Relaxed structures: MnHfAs2

The amount of P in MnHfAs2 was varied, by putting it in place of one As atom (next to 6 Hf) in cells of 32 and 8 atoms. In each cell the atoms and the lattice relaxed.

MnHfAs2 (P-3m1), spin-polarized, relaxed in HSE06 (doubtful):
{"group": "P-3m1", "cell": {"a": 3.779, "c": 12.641}, "sites": [["As", "1a", 0, 0, 0], ["As", "1b", 0, 0, 0.5], ["As", "2d", "1/3", "2/3", 0.7475], ["Hf", "2d", "1/3", "2/3", 0.1246], ["Mn", "2d", "1/3", "2/3", 0.3805]]}

P substituting for As (next to 6 Hf) in MnHfAs2 (P-3m1), 6.25% P, spin-polarized, relaxed in PBEsol:
{"group": "P-3m1", "cell": {"a": 7.343, "c": 11.831}, "sites": [["As", "1b", 0, 0, 0.5], ["As", "2d", "1/3", "2/3", 0.2683], ["As", "3e", 0, 0.5, 0], ["As", "3f", 0, 0.5, 0.5], ["As", "6i", 0.1666, 0.3331, 0.7271], ["Hf", "2d", "1/3", "2/3", 0.8688], ["Hf", "6i", 0.1617, 0.3233, 0.1279], ["Mn", "2d", "1/3", "2/3", 0.6115], ["Mn", "6i", 0.1682, 0.3364, 0.3873], ["P", "1a", 0, 0, 0]]}

P substituting for As (next to 6 Hf) in MnHfAs2 (P-3m1), 6.25% P, spin-polarized, relaxed in r2SCAN (doubtful):
{"group": "P-3m1", "cell": {"a": 7.499, "c": 12.37}, "sites": [["As", "1b", 0, 0, 0.5], ["As", "2d", "1/3", "2/3", 0.2546], ["As", "3e", 0, 0.5, 0], ["As", "3f", 0, 0.5, 0.5], ["As", "6i", 0.1666, 0.3332, 0.7413], ["Hf", "2d", "1/3", "2/3", 0.8737], ["Hf", "6i", 0.1615, 0.323, 0.1232], ["Mn", "2d", "1/3", "2/3", 0.6195], ["Mn", "6i", 0.168, 0.3361, 0.3793], ["P", "1a", 0, 0, 0]]}

P substituting for As (next to 6 Hf) in MnHfAs2 (P-3m1), 25% P, spin-polarized, relaxed in PBEsol:
8
Lattice="3.6367 0 0 -1.8184 3.1495 0 0 0 11.7395" pbc="T T T"
P 0 0 0
Hf 0 2.1 1.434
As 1.818 1.05 3.162
Mn 0 2.1 4.541
As 0 0 5.87
Mn 1.818 1.05 7.199
As 0 2.1 8.577
Hf 1.818 1.05 10.306

P substituting for As (next to 6 Hf) in MnHfAs2 (P-3m1), 25% P, spin-polarized, relaxed in r2SCAN (doubtful):
8
Lattice="3.7173 0 0 -1.8587 3.2193 0 0 0 12.2908" pbc="T T T"
P 0 0 0
Hf 0 2.146 1.448
As 1.859 1.073 3.136
Mn 0 2.146 4.639
As 0 0 6.145
Mn 1.859 1.073 7.652
As 0 2.146 9.154
Hf 1.859 1.073 10.843

P substituting for As (next to 6 Hf) in MnHfAs2 (P-3m1), 25% P, spin-polarized, relaxed in HSE06 (doubtful):
8
Lattice="3.7306 0 0 -1.8653 3.2308 0 0 0 12.4672" pbc="T T T"
P 0 0 0
Hf 0 2.154 1.453
As 1.865 1.077 3.125
Mn 0 2.154 4.692
As 0 0 6.234
Mn 1.865 1.077 7.775
As 0 2.154 9.342
Hf 1.865 1.077 11.014
